Relaxed structures: Sc

In pure Sc, every Sc atom was replaced by Na, Mg, Ag or Au. Each began in the structure of Sc, and the atoms and the lattice relaxed within its symmetry.

Sc (Im-3m), unstable to distortion according to a learned potential, relaxed in MS2 (VASP):
{"group": "Im-3m", "cell": {"a": 3.694}, "sites": [["Sc", "2a", 0, 0, 0]]}

Sc (Im-3m), unstable to distortion according to a learned potential, relaxed in revPBE (SIESTA):
{"group": "Im-3m", "cell": {"a": 3.704}, "sites": [["Sc", "2a", 0, 0, 0]]}

Na (Im-3m), relaxed in MS2 (VASP):
{"group": "Im-3m", "cell": {"a": 4.25}, "sites": [["Na", "2a", 0, 0, 0]]}

Mg (Im-3m), unstable to distortion according to a learned potential, relaxed in MS2 (VASP):
{"group": "Im-3m", "cell": {"a": 3.561}, "sites": [["Mg", "2a", 0, 0, 0]]}

Mg (Im-3m), unstable to distortion according to a learned potential, relaxed in revPBE (SIESTA):
{"group": "Im-3m", "cell": {"a": 3.6}, "sites": [["Mg", "2a", 0, 0, 0]]}

Ag (Im-3m), unstable to distortion according to a learned potential, relaxed in MS2 (VASP):
{"group": "Im-3m", "cell": {"a": 3.235}, "sites": [["Ag", "2a", 0, 0, 0]]}

Ag (Im-3m), unstable to distortion according to a learned potential, relaxed in revPBE (SIESTA):
{"group": "Im-3m", "cell": {"a": 3.344}, "sites": [["Ag", "2a", 0, 0, 0]]}

Au (Im-3m), relaxed in MS2 (VASP):
{"group": "Im-3m", "cell": {"a": 3.238}, "sites": [["Au", "2a", 0, 0, 0]]}

Au (Im-3m), relaxed in revPBE (SIESTA):
{"group": "Im-3m", "cell": {"a": 3.338}, "sites": [["Au", "2a", 0, 0, 0]]}
